Triclinic Rb3GaF6 from first principles

The starting structure is a calculated one from the Alexandria database (agm002269772).

How was it computed?
We optimised the atoms and lattice with plane-wave PBEsol in our DFT code, keeping the symmetry. We then ran the hybrid HSE06 (our DFT code) on the result. For comparison we relaxed it with the machine-learned potential PET-MAD-S 1.6+D3(BJ).

Computing times, on virtual CPUs of a shared Intel Xeon server
Method | k-points | One run
PBEsol (our DFT code) | 5×6×5 | 2 min on 1 CPU
MS0 (VASP) | 5×6×5 | not given
r2SCAN (our DFT code) | 5×6×5 | 2.1 min on 1 CPU
DD-r2SCANH (VASP) | 3×3×3 | not given
HSE06 (our DFT code) | 3×3×3 | 99 s on 1 CPU
HSE06+BSE (VASP) | 4×4×4 | not given
PET-MAD-S 1.6+D3(BJ) | n/a | under 1 s on 1 CPU
One run is the wall time to compute the 10-atom cell from scratch, at fixed geometry with those k-points, plus any analysis of its bands, orbitals and charges, which differs between methods. One run of DD-r2SCANH (VASP) leaves out the run for its permittivity. The time of a method with +BSE in its name includes its semilocal bands and screening, but not the run whose gap it borrows.

Where are the atoms?
The crystal is triclinic, P-1 (No. 2), with a = 6.217 Å, b = 6.256 Å, c = 6.407 Å, α = 61.6°, β = 61.4°, γ = 60.3°. Its sites are F 2i (0.751, 0.228, 0.356), 2i (1/4, 0.331, 0.664), 2i (0.379, 0.684, 0.216); Ga 1h (1/2, 1/2, 1/2); Rb 1a (0, 0, 0), 2i (0.247, 0.249, 0.267).

What does the calculation predict?
Property | PBEsol | HSE06 | PET-MAD-S 1.6+D3(BJ)
Band gap (eV) | 5.88 | 8.15 | n/a
Formation energy (eV/atom) | −2.804 | n/a | −3.097
Volume per atom (Å³) | 18.05 | n/a | 17.77
Mean static permittivity | 7.3 | n/a | n/a
Bulk modulus (GPa) | 36 | n/a | 41

In PBEsol the gap is indirect; the valence edge is mainly F p. The hybrid DD-r2SCANH in the program VASP disagrees on the band gap, giving 11.94 eV. Excitons were added by the Bethe-Salpeter equation (HSE06+BSE, in VASP), on PBEsol bands moved rigidly to the gap of HSE06. In tests, such excitons' binding energies lay up to 35% above those of published calculations. The ions are held still. In a polar crystal their screening weakens the real binding, at times severalfold if it is well under 1 eV. The equation's k-mesh and limited bands can put its refractive index 5% off, or 10% near the absorption edge. HSE06's gap is often 1 to 3 eV too narrow in a wide-gap crystal, and about 1 eV in a thin film, which puts the excitons too low by as much, and an index up to 15% too high. In HSE06+BSE, the lowest direct exciton's binding energy is 1.95 eV, the lowest bright exciton's energy is 6.78 eV and the mean refractive index at 589 nm is 1.50. The binding energy counts from the smallest direct gap, and that exciton is dark or weak.

What has been measured?
A sample of this composition has been made, with a cell that fits I41/a (Morrison et al., 2023).

What is known of its stability?
At 0 K, PBEsol finds no imaginary vibration at the zone centre, though PET-MAD-S 1.6+D3(BJ) finds it unstable, with imaginary vibration in a supercell of 80 atoms (down to 41i cm⁻¹).